Relaxed structures: Ta2SiGe

A uniaxial stress strained Ta2SiGe along [010]. Positive strain is tensile. Indices refer to the conventional cell of the ordered crystal (Pmm2). On the hexagonal axes of the simpler crystal in which Si and Ge aren't told apart, [010] is of the type <0001>. The atoms and the rest of the lattice relaxed, so that the only stress is the imposed one.

Ta2SiGe (Pmm2), relaxed in PBEsol (our DFT code):
{"group": "Pmm2", "cell": {"a": 3.174, "b": 4.048, "c": 5.002}, "sites": [["Ge", "1b", 0, 0.5, 0.6261], ["Si", "1d", 0.5, 0.5, 0.1264], ["Ta", "1a", 0, 0, 0.9787], ["Ta", "1c", 0.5, 0, 0.4718]]}

Ta2SiGe (Pmm2), relaxed in PBE (CP2K):
{"group": "Pmm2", "cell": {"a": 3.224, "b": 4.071, "c": 5.042}, "sites": [["Ge", "1b", 0, 0.5, 0.6255], ["Si", "1d", 0.5, 0.5, 0.1252], ["Ta", "1a", 0, 0, 0.9807], ["Ta", "1c", 0.5, 0, 0.4715]]}

Ta2SiGe (Pmm2), +0.5% uniaxial strain along [010], relaxed in PBEsol (our DFT code):
{"group": "Pmm2", "cell": {"a": 3.167, "b": 4.068, "c": 4.992}, "sites": [["Ge", "1b", 0, 0.5, 0.6263], ["Si", "1d", 0.5, 0.5, 0.1267], ["Ta", "1a", 0, 0, 0.9785], ["Ta", "1c", 0.5, 0, 0.4716]]}

Ta2SiGe (Pmm2), +0.5% uniaxial strain along [010], relaxed in r2SCAN (our DFT code):
{"group": "Pmm2", "cell": {"a": 3.237, "b": 4.038, "c": 4.998}, "sites": [["Ge", "1b", 0, 0.5, 0.6239], ["Si", "1d", 0.5, 0.5, 0.1246], ["Ta", "1a", 0, 0, 0.981], ["Ta", "1c", 0.5, 0, 0.4735]]}

Ta2SiGe (Pmm2), +0.5% uniaxial strain along [010], relaxed in PBE (CP2K):
{"group": "Pmm2", "cell": {"a": 3.213, "b": 4.093, "c": 5.037}, "sites": [["Ge", "1b", 0, 0.5, 0.6261], ["Si", "1d", 0.5, 0.5, 0.1258], ["Ta", "1a", 0, 0, 0.9801], ["Ta", "1c", 0.5, 0, 0.471]]}

Ta2SiGe (Pmm2), +1% uniaxial strain along [010], relaxed in PBEsol (our DFT code):
{"group": "Pmm2", "cell": {"a": 3.159, "b": 4.088, "c": 4.985}, "sites": [["Ge", "1b", 0, 0.5, 0.6267], ["Si", "1d", 0.5, 0.5, 0.127], ["Ta", "1a", 0, 0, 0.978], ["Ta", "1c", 0.5, 0, 0.4713]]}

Ta2SiGe (Pmm2), +1% uniaxial strain along [010], relaxed in r2SCAN (our DFT code):
{"group": "Pmm2", "cell": {"a": 3.223, "b": 4.058, "c": 4.998}, "sites": [["Ge", "1b", 0, 0.5, 0.6247], ["Si", "1d", 0.5, 0.5, 0.1253], ["Ta", "1a", 0, 0, 0.9802], ["Ta", "1c", 0.5, 0, 0.4728]]}

Ta2SiGe (Pmm2), +1% uniaxial strain along [010], relaxed in PBE (CP2K):
{"group": "Pmm2", "cell": {"a": 3.205, "b": 4.113, "c": 5.027}, "sites": [["Ge", "1b", 0, 0.5, 0.6264], ["Si", "1d", 0.5, 0.5, 0.1261], ["Ta", "1a", 0, 0, 0.9797], ["Ta", "1c", 0.5, 0, 0.4707]]}

Ta2SiGe (Pmm2), +1.5% uniaxial strain along [010], relaxed in PBEsol (our DFT code):
{"group": "Pmm2", "cell": {"a": 3.152, "b": 4.108, "c": 4.977}, "sites": [["Ge", "1b", 0, 0.5, 0.627], ["Si", "1d", 0.5, 0.5, 0.1273], ["Ta", "1a", 0, 0, 0.9777], ["Ta", "1c", 0.5, 0, 0.471]]}

Ta2SiGe (Pmm2), +1.5% uniaxial strain along [010], relaxed in r2SCAN (our DFT code):
{"group": "Pmm2", "cell": {"a": 3.21, "b": 4.078, "c": 4.995}, "sites": [["Ge", "1b", 0, 0.5, 0.6254], ["Si", "1d", 0.5, 0.5, 0.126], ["Ta", "1a", 0, 0, 0.9794], ["Ta", "1c", 0.5, 0, 0.4722]]}

Ta2SiGe (Pmm2), +1.5% uniaxial strain along [010], relaxed in PBE (CP2K):
{"group": "Pmm2", "cell": {"a": 3.196, "b": 4.133, "c": 5.022}, "sites": [["Ge", "1b", 0, 0.5, 0.6269], ["Si", "1d", 0.5, 0.5, 0.1266], ["Ta", "1a", 0, 0, 0.9792], ["Ta", "1c", 0.5, 0, 0.4703]]}

Ta2SiGe (Pmm2), +1.5% uniaxial strain along [010], other dimensions held, relaxed in PBEsol (our DFT code):
{"group": "Pmm2", "cell": {"a": 3.175, "b": 4.108, "c": 5.002}, "sites": [["Ge", "1b", 0, 0.5, 0.627], ["Si", "1d", 0.5, 0.5, 0.1273], ["Ta", "1a", 0, 0, 0.9779], ["Ta", "1c", 0.5, 0, 0.4709]]}

Ta2SiGe (Pmm2), +1.5% uniaxial strain along [010], other dimensions held, relaxed in r2SCAN (our DFT code):
{"group": "Pmm2", "cell": {"a": 3.249, "b": 4.078, "c": 5.0}, "sites": [["Ge", "1b", 0, 0.5, 0.6244], ["Si", "1d", 0.5, 0.5, 0.125], ["Ta", "1a", 0, 0, 0.9806], ["Ta", "1c", 0.5, 0, 0.473]]}

Ta2SiGe (Pmm2), +1.5% uniaxial strain along [010], other dimensions held, relaxed in PBE (CP2K):
{"group": "Pmm2", "cell": {"a": 3.221, "b": 4.133, "c": 5.045}, "sites": [["Ge", "1b", 0, 0.5, 0.6268], ["Si", "1d", 0.5, 0.5, 0.1264], ["Ta", "1a", 0, 0, 0.9796], ["Ta", "1c", 0.5, 0, 0.4703]]}
